Relaxed structures: CuInSe2

One point defect at a time was put into CuInSe2: In vacancy; Cu-on-In antisite. The perfect cell has 32 atoms. Its lattice was held, and the atoms relaxed.

A neutral In vacancy in CuInSe2 (I-42d), 32-atom cell, relaxed in PBEsol (VASP):
{"group": "I-4", "cell": {"a": 8.156, "c": 23.217}, "sites": [["Cu", "4e", 0, 0, 0.2492], ["Cu", "4f", 0, 0.5, 0.5059], ["Cu", "8g", 0.2414, 0.7479, 0.6225], ["In", "2a", 0, 0, 0], ["In", "2c", 0, 0.5, 0.25], ["In", "2d", 0, 0.5, 0.75], ["In", "8g", 0.2331, 0.2492, 0.6198], ["Se", "8g", 0.0137, 0.7311, 0.0625], ["Se", "8g", 0.0148, 0.2337, 0.8142], ["Se", "8g", 0.0167, 0.2321, 0.3134], ["Se", "8g", 0.0233, 0.7508, 0.5559]]}

A neutral In vacancy in CuInSe2 (I-42d), 32-atom cell, relaxed in AM05 (SIESTA):
{"group": "I-4", "cell": {"a": 8.228, "c": 23.595}, "sites": [["Cu", "4e", 0, 0, 0.2495], ["Cu", "4f", 0, 0.5, 0.5057], ["Cu", "8g", 0.2415, 0.7476, 0.6225], ["In", "2a", 0, 0, 0], ["In", "2c", 0, 0.5, 0.25], ["In", "2d", 0, 0.5, 0.75], ["In", "8g", 0.2318, 0.2496, 0.6199], ["Se", "8g", 0.0115, 0.7327, 0.0626], ["Se", "8g", 0.0135, 0.235, 0.8141], ["Se", "8g", 0.0152, 0.2336, 0.3134], ["Se", "8g", 0.0227, 0.752, 0.5558]]}

A neutral Cu-on-In antisite in CuInSe2 (I-42d), 32-atom cell, spin-polarized, relaxed in PBEsol (VASP):
{"group": "I-4", "cell": {"a": 8.156, "c": 23.217}, "sites": [["Cu", "2b", 0, 0, 0.5], ["Cu", "4e", 0, 0, 0.2486], ["Cu", "4f", 0, 0.5, 0.5033], ["Cu", "8g", 0.2425, 0.7502, 0.6228], ["In", "2a", 0, 0, 0], ["In", "2c", 0, 0.5, 0.25], ["In", "2d", 0, 0.5, 0.75], ["In", "8g", 0.239, 0.2482, 0.6215], ["Se", "8g", 0.0157, 0.2347, 0.8143], ["Se", "8g", 0.0158, 0.7316, 0.0624], ["Se", "8g", 0.0171, 0.2316, 0.3128], ["Se", "8g", 0.0198, 0.7512, 0.5564]]}

A neutral Cu-on-In antisite in CuInSe2 (I-42d), 32-atom cell, spin-polarized, relaxed in AM05 (SIESTA):
{"group": "I-4", "cell": {"a": 8.228, "c": 23.595}, "sites": [["Cu", "2b", 0, 0, 0.5], ["Cu", "4e", 0, 0, 0.249], ["Cu", "4f", 0, 0.5, 0.5032], ["Cu", "8g", 0.2432, 0.7485, 0.6231], ["In", "2a", 0, 0, 0], ["In", "2c", 0, 0.5, 0.25], ["In", "2d", 0, 0.5, 0.75], ["In", "8g", 0.2378, 0.2475, 0.6213], ["Se", "8g", 0.0131, 0.2356, 0.8141], ["Se", "8g", 0.0141, 0.7331, 0.0624], ["Se", "8g", 0.0164, 0.2331, 0.313], ["Se", "8g", 0.0198, 0.7511, 0.5566]]}
